Relaxed structures: SrCaIr4Ge4

In SrCaIr4Ge4, every Ca atom was replaced by Ba, La or Eu. Each began in the structure of SrCaIr4Ge4, and the atoms and the lattice relaxed within its symmetry.

SrCaIr4Ge4 (Cmmm), relaxed in PBEsol (our DFT code):
{"group": "Cmmm", "cell": {"a": 5.876, "b": 10.489, "c": 5.877}, "sites": [["Ca", "2a", 0, 0, 0], ["Ge", "4i", 0, 0.3754, 0], ["Ge", "4j", 0, 0.1274, 0.5], ["Ir", "8m", 0.25, 0.25, 0.2473], ["Sr", "2c", 0, 0.5, 0.5]]}

SrCaIr4Ge4 (Cmmm), relaxed in vdW-DF-C09 (SIESTA):
{"group": "Cmmm", "cell": {"a": 5.907, "b": 10.52, "c": 5.908}, "sites": [["Ca", "2a", 0, 0, 0], ["Ge", "4i", 0, 0.377, 0], ["Ge", "4j", 0, 0.1255, 0.5], ["Ir", "8m", 0.25, 0.25, 0.2474], ["Sr", "2c", 0, 0.5, 0.5]]}

BaSrIr4Ge4 (Cmmm), relaxed in r2SCAN (our DFT code):
{"group": "Cmmm", "cell": {"a": 5.944, "b": 11.39, "c": 5.947}, "sites": [["Ba", "2a", 0, 0, 0], ["Ge", "4i", 0, 0.3602, 0], ["Ge", "4j", 0, 0.1373, 0.5], ["Ir", "8m", 0.25, 0.25, 0.2523], ["Sr", "2c", 0, 0.5, 0.5]]}

BaSrIr4Ge4 (Cmmm), relaxed in HISS (our DFT code):
{"group": "Cmmm", "cell": {"a": 5.92, "b": 11.226, "c": 5.921}, "sites": [["Ba", "2a", 0, 0, 0], ["Ge", "4i", 0, 0.3601, 0], ["Ge", "4j", 0, 0.1375, 0.5], ["Ir", "8m", 0.25, 0.25, 0.2522], ["Sr", "2c", 0, 0.5, 0.5]]}

SrLaIr4Ge4 (Cmmm), relaxed in r2SCAN (our DFT code):
{"group": "Cmmm", "cell": {"a": 5.938, "b": 10.675, "c": 5.94}, "sites": [["Ge", "4i", 0, 0.3706, 0], ["Ge", "4j", 0, 0.1281, 0.5], ["Ir", "8m", 0.25, 0.25, 0.2502], ["La", "2a", 0, 0, 0], ["Sr", "2c", 0, 0.5, 0.5]]}

SrLaIr4Ge4 (Cmmm), relaxed in HISS (our DFT code):
{"group": "Cmmm", "cell": {"a": 5.904, "b": 10.568, "c": 5.908}, "sites": [["Ge", "4i", 0, 0.3707, 0], ["Ge", "4j", 0, 0.1285, 0.5], ["Ir", "8m", 0.25, 0.25, 0.2499], ["La", "2a", 0, 0, 0], ["Sr", "2c", 0, 0.5, 0.5]]}

SrLaIr4Ge4 (Cmmm), relaxed in vdW-DF-C09 (SIESTA):
{"group": "Cmmm", "cell": {"a": 5.934, "b": 10.578, "c": 5.933}, "sites": [["Ge", "4i", 0, 0.375, 0], ["Ge", "4j", 0, 0.1242, 0.5], ["Ir", "8m", 0.25, 0.25, 0.2498], ["La", "2a", 0, 0, 0], ["Sr", "2c", 0, 0.5, 0.5]]}

SrEuIr4Ge4 (Cmmm), spin-polarized, relaxed in HISS (our DFT code):
{"group": "Cmmm", "cell": {"a": 5.897, "b": 10.633, "c": 5.898}, "sites": [["Eu", "2a", 0, 0, 0], ["Ge", "4i", 0, 0.3692, 0], ["Ge", "4j", 0, 0.1305, 0.5], ["Ir", "8m", 0.25, 0.25, 0.2499], ["Sr", "2c", 0, 0.5, 0.5]]}

BaSrIr4Ge4 (Cmmm), held on the lattice of SrCaIr4Ge4, relaxed in PBEsol (our DFT code):
{"group": "Cmmm", "cell": {"a": 5.876, "b": 10.489, "c": 5.877}, "sites": [["Ba", "2a", 0, 0, 0], ["Ge", "4i", 0, 0.37, 0], ["Ge", "4j", 0, 0.1257, 0.5], ["Ir", "8m", 0.25, 0.25, 0.2537], ["Sr", "2c", 0, 0.5, 0.5]]}

BaSrIr4Ge4 (Cmmm), held on the lattice of SrCaIr4Ge4, relaxed in r2SCAN (our DFT code):
{"group": "Cmmm", "cell": {"a": 5.91, "b": 10.557, "c": 5.912}, "sites": [["Ba", "2a", 0, 0, 0], ["Ge", "4i", 0, 0.3678, 0], ["Ge", "4j", 0, 0.1278, 0.5], ["Ir", "8m", 0.25, 0.25, 0.2537], ["Sr", "2c", 0, 0.5, 0.5]]}

BaSrIr4Ge4 (Cmmm), held on the lattice of SrCaIr4Ge4, relaxed in HISS (our DFT code):
{"group": "Cmmm", "cell": {"a": 5.883, "b": 10.466, "c": 5.886}, "sites": [["Ba", "2a", 0, 0, 0], ["Ge", "4i", 0, 0.3673, 0], ["Ge", "4j", 0, 0.1282, 0.5], ["Ir", "8m", 0.25, 0.25, 0.2536], ["Sr", "2c", 0, 0.5, 0.5]]}
